Relaxed structures: GeSi2C2Sn

In GeSi2C2Sn, one Ge atom in 5 was replaced by Ga or Bi. All runs used one cell of 30 atoms, in which the atoms and the lattice relaxed.

Ga substituting for Ge in GeSi2C2Sn (I-4m2), 1 in 5, relaxed in r2SCAN:
{"group": "I-4", "cell": {"a": 7.749, "c": 15.388}, "sites": [["C", "4f", 0, 0.5, 0.587], ["C", "8g", 0.1008, 0.801, 0.0864], ["C", "8g", 0.1014, 0.8015, 0.4137], ["Ga", "2c", 0, 0.5, 0.25], ["Ge", "8g", 0.1022, 0.8011, 0.7497], ["Si", "4e", 0, 0, 0.1502], ["Si", "8g", 0.098, 0.303, 0.3505], ["Si", "8g", 0.0996, 0.2995, 0.6507], ["Sn", "2b", 0, 0, 0.5], ["Sn", "8g", 0.0998, 0.2995, 0.0002]]}

Ga substituting for Ge in GeSi2C2Sn (I-4m2), 1 in 5, relaxed in PBEsol:
{"group": "I-4", "cell": {"a": 7.647, "c": 15.606}, "sites": [["C", "4f", 0, 0.5, 0.5874], ["C", "8g", 0.1003, 0.8009, 0.0864], ["C", "8g", 0.1011, 0.8011, 0.4139], ["Ga", "2c", 0, 0.5, 0.25], ["Ge", "8g", 0.1054, 0.8016, 0.7498], ["Si", "4e", 0, 0, 0.1481], ["Si", "8g", 0.0974, 0.3043, 0.354], ["Si", "8g", 0.098, 0.2986, 0.6485], ["Sn", "2b", 0, 0, 0.5], ["Sn", "8g", 0.0996, 0.2996, 0.9999]]}

Bi substituting for Ge in GeSi2C2Sn (I-4m2), 1 in 5, relaxed in r2SCAN:
{"group": "I-4", "cell": {"a": 7.87, "c": 15.317}, "sites": [["Bi", "2c", 0, 0.5, 0.25], ["C", "4f", 0, 0.5, 0.5872], ["C", "8g", 0.1005, 0.8012, 0.4141], ["C", "8g", 0.1029, 0.802, 0.0852], ["Ge", "8g", 0.0963, 0.7996, 0.7509], ["Si", "4e", 0, 0, 0.1504], ["Si", "8g", 0.1007, 0.3002, 0.6514], ["Si", "8g", 0.109, 0.2822, 0.3564], ["Sn", "2b", 0, 0, 0.5], ["Sn", "8g", 0.0974, 0.3017, 0.0008]]}

Bi substituting for Ge in GeSi2C2Sn (I-4m2), 1 in 5, relaxed in PBEsol:
{"group": "I-4", "cell": {"a": 7.828, "c": 15.347}, "sites": [["Bi", "2c", 0, 0.5, 0.25], ["C", "4f", 0, 0.5, 0.5872], ["C", "8g", 0.1009, 0.8014, 0.414], ["C", "8g", 0.1029, 0.8021, 0.0852], ["Ge", "8g", 0.0959, 0.7995, 0.7513], ["Si", "4e", 0, 0, 0.1489], ["Si", "8g", 0.1003, 0.3001, 0.6503], ["Si", "8g", 0.1095, 0.2809, 0.3573], ["Sn", "2b", 0, 0, 0.5], ["Sn", "8g", 0.0976, 0.3017, 0.0009]]}
